Relaxed structures: In3Ga2P5

In In3Ga2P5, every P atom was replaced by N, As or Sb. Each began in the structure of In3Ga2P5, and the atoms and the lattice relaxed within its symmetry.

In3Ga2As5 (I-4m2), held on the lattice of In3Ga2P5, relaxed in r2SCAN:
{"group": "I-4m2", "cell": {"a": 4.038, "c": 28.781}, "sites": [["As", "2d", 0, 0.5, 0.75], ["As", "4f", 0, 0.5, 0.1435], ["As", "4f", 0, 0.5, 0.5534], ["Ga", "4e", 0, 0, 0.4015], ["In", "2a", 0, 0, 0], ["In", "4e", 0, 0, 0.197]]}

In3Ga2As5 (I-4m2), held on the lattice of In3Ga2P5, relaxed in PBEsol:
{"group": "I-4m2", "cell": {"a": 4.024, "c": 28.63}, "sites": [["As", "2d", 0, 0.5, 0.75], ["As", "4f", 0, 0.5, 0.1435], ["As", "4f", 0, 0.5, 0.5534], ["Ga", "4e", 0, 0, 0.4015], ["In", "2a", 0, 0, 0], ["In", "4e", 0, 0, 0.197]]}
